Computed properties of CoCu5 (P4/mmm)

This crystal was derived from NiCu5 (P4/mmm; itself made from Cu by substitution) by replacing Ni by Co.

Method
PBEsol: plane-wave DFT (Quantum ESPRESSO), gave the structure
MACE-MPA-0: machine-learned potential, relaxed for itself
r2SCAN: meta-GGA DFT (VASP), relaxed for itself
PBE: plane-wave DFT (VASP), relaxed for itself

Computing times, on virtual CPUs of a shared server
Method | k-points | One run
PBEsol (Quantum ESPRESSO) | 15×15×4 | 4.8 min on 8 CPUs
PBE (VASP) | 15×15×4 | not given
r2SCAN (VASP) | 15×15×4 | not given
MACE-MPA-0 | n/a | under 1 s on 1 CPU
One run is the wall time to compute the 6-atom cell from scratch, at fixed geometry with those k-points, plus any analysis of its bands, orbitals and charges, which differs between methods.

The density of states is a broadened average over interpolated bands, and can be 20% or more from the value at the Fermi level itself. The spins were started parallel, and another order may lie lower.

Structure
The crystal is tetragonal (P4/mmm). Its primitive cell in fractional coordinates:
a, b, c = 2.482, 2.482, 10.844 Å; α, β, γ = 90°, 90°, 90°
Co 0.5 0.5 0.5
Cu 0 0 0
Cu 0.5 0.5 0.167
Cu 0 0 0.3348
Cu 0 0 0.6652
Cu 0.5 0.5 0.833

Stability
At 0 K, MACE-MPA-0 finds no imaginary vibration at the zone centre. In PBEsol it is unstable against its elements.

Properties
Property | Method and value
Formation energy (eV/atom) | PBEsol gives 0.067, MACE-MPA-0 gives 0.059, PBE gives 0.064
Spin moment per atom (μB) | PBEsol gives 0.27, r2SCAN gives 0.30, PBE gives 0.27
Volume per atom (Å³) | PBEsol gives 11.13, MACE-MPA-0 gives 11.85, r2SCAN gives 11.40, PBE gives 11.82
Bulk modulus (GPa) | MACE-MPA-0 gives 138
Density of states at E_F (states/eV per atom) | PBEsol gives 0.58, r2SCAN gives 0.39, PBE gives 0.58

It has no band gap in PBEsol, and the states at the Fermi level are mainly Co d and Cu d.